Relaxed structures: CaF2

Films of CaF2 with (010) faces were cut to different thicknesses. Each has the bulk's composition, and bare surfaces. The in-plane lattice was held at the bulk's, and all atoms relaxed.

The (010) surface of CaF2 (Pnma), 3.6 Å film, relaxed in PBEsol:
12
Lattice="6.9521 0 0 0 5.9039 0 0 0 14.7821" pbc="T T F"
F 0.869 0.503 6.386
F 4.345 0.503 6.387
F 2.607 3.455 6.386
F 6.083 3.455 6.387
Ca 2.607 1.476 7.391
Ca 6.083 1.476 7.391
Ca 0.869 4.428 7.391
Ca 4.345 4.428 7.391
F 0.869 2.449 8.396
F 4.345 2.449 8.396
F 2.607 5.401 8.396
F 6.083 5.401 8.396

The (010) surface of CaF2 (Pnma), 5.3 Å film, relaxed in PBEsol:
18
Lattice="6.9521 0 0 0 5.9039 0 0 0 16.5643" pbc="T T F"
F 1.005 0.475 5.79
F 2.472 3.427 5.79
Ca 2.738 1.452 6.567
Ca 0.738 4.404 6.567
F 4.64 0.38 6.803
F 5.788 3.332 6.803
Ca 5.946 1.625 8.282
F 3.742 2.463 8.282
F 1.113 2.575 8.282
Ca 4.482 4.577 8.282
F 6.686 5.414 8.282
F 2.363 5.527 8.282
F 4.64 0.38 9.761
F 5.788 3.332 9.761
Ca 2.738 1.452 9.997
Ca 0.738 4.404 9.997
F 1.005 0.475 10.774
F 2.472 3.427 10.774

The (010) surface of CaF2 (Pnma), 7.1 Å film, relaxed in PBEsol:
24
Lattice="6.9521 0 0 0 5.9039 0 0 0 18.3464" pbc="T T F"
F 0.7 0.558 6.149
F 2.776 3.509 6.149
F 4.601 0.191 6.641
F 5.828 3.143 6.641
Ca 2.706 1.362 6.746
Ca 0.77 4.314 6.746
Ca 6.198 1.318 7.919
Ca 4.23 4.27 7.919
F 1.189 2.55 8.083
F 2.287 5.502 8.083
F 4.009 2.073 8.392
F 6.419 5.025 8.392
F 0.533 0.879 9.954
F 2.943 3.831 9.954
F 4.665 0.402 10.264
F 5.763 3.354 10.264
Ca 2.722 1.634 10.427
Ca 0.754 4.586 10.427
Ca 6.182 1.59 11.601
Ca 4.246 4.542 11.601
F 1.124 2.761 11.705
F 2.352 5.713 11.705
F 4.176 2.394 12.198
F 6.252 5.346 12.198

The (010) surface of CaF2 (Pnma), 8.9 Å film, relaxed in PBEsol:
30
Lattice="6.9521 0 0 0 5.9039 0 0 0 20.1285" pbc="T T F"
F 0.813 0.643 6.091
F 2.663 3.595 6.091
Ca 2.768 1.466 6.647
Ca 0.708 4.418 6.647
F 4.615 0.263 6.756
F 5.814 3.215 6.756
Ca 6.157 1.499 8.199
F 1.2 2.738 8.221
Ca 4.272 4.451 8.199
F 2.276 5.689 8.221
F 3.951 2.205 8.349
F 6.477 5.157 8.349
F 4.529 0.116 10.064
F 0.536 0.88 10.064
Ca 2.687 1.508 10.064
F 5.899 3.068 10.064
F 2.94 3.832 10.064
Ca 0.789 4.46 10.064
F 3.951 2.205 11.78
F 6.477 5.157 11.78
Ca 6.157 1.499 11.93
F 1.2 2.738 11.908
Ca 4.272 4.451 11.93
F 2.276 5.689 11.908
F 4.615 0.263 13.372
F 5.814 3.215 13.372
Ca 2.768 1.466 13.481
Ca 0.708 4.418 13.481
F 0.813 0.643 14.037
F 2.663 3.595 14.037
